Computed properties of Mn2NF (R-3m)

The starting structure is that of MnO (Fm-3m), with O replaced by equal parts of N and F in one ordered arrangement.

The geometry is from PBE (VASP, 520 eV cutoff) under symmetry constraints. Single-point runs followed with the hybrid HSEsol (our DFT code). Values from r2SCAN (our DFT code) follow a separate relaxation.

Computing times, on virtual CPUs of a shared Intel Xeon (Granite Rapids) server
Method | k-points | One run
PBE (VASP) | 13×13×13 | not given
r2SCAN (our DFT code) | 13×13×13 | 1.9 min on 1 CPU
HSEsol (our DFT code) | 8×8×8 | 2.7 min on 4 CPUs
One run is the wall time to compute the 4-atom cell from scratch, at fixed geometry with those k-points, plus any analysis of its bands, orbitals and charges, which differs between methods.

The density of states is a broadened average over interpolated bands, and can be 20% or more from the value at the Fermi level itself. The formation energy's elemental references include antiferromagnetic fcc Mn. The Fermi velocity is from interpolated bands, which at times puts it 10 to 20% too low. Bulk Mn2NF was computed with parallel spins. At its relaxed geometry under PBE, the lower of two antiparallel starts ends about 210 meV per magnetic atom lower, so the moment, gap and stability given are not the ground state's.

data_Mn2NF
_symmetry_space_group_name_H-M 'R-3m'
_symmetry_Int_Tables_number 166
_cell_length_a 3.095
_cell_length_b 3.095
_cell_length_c 15.416
_cell_angle_alpha 90
_cell_angle_beta 90
_cell_angle_gamma 120
loop_
_atom_site_label
_atom_site_fract_x
_atom_site_fract_y
_atom_site_fract_z
N1 0 0 0
F1 0 0 0.5
Mn1 0 0 0.2754

Property | PBE | HSEsol | r2SCAN
Formation energy (eV/atom) | −0.687 | n/a | n/a
Spin moment per atom (μB) | 1.50 | 2.12 | 2.37
Volume per atom (Å³) | 10.66 | n/a | n/a
Density of states at E_F (states/eV per atom) | 0.53 | n/a | 0.35
Mean Fermi velocity (10⁵ m/s) | 2.6 | n/a | 3.1

It has no band gap in PBE, and the states at the Fermi level are mainly Mn d. Local-orbital PBEsol in the program SIESTA disagrees on the formation energy, giving −0.938 eV/atom.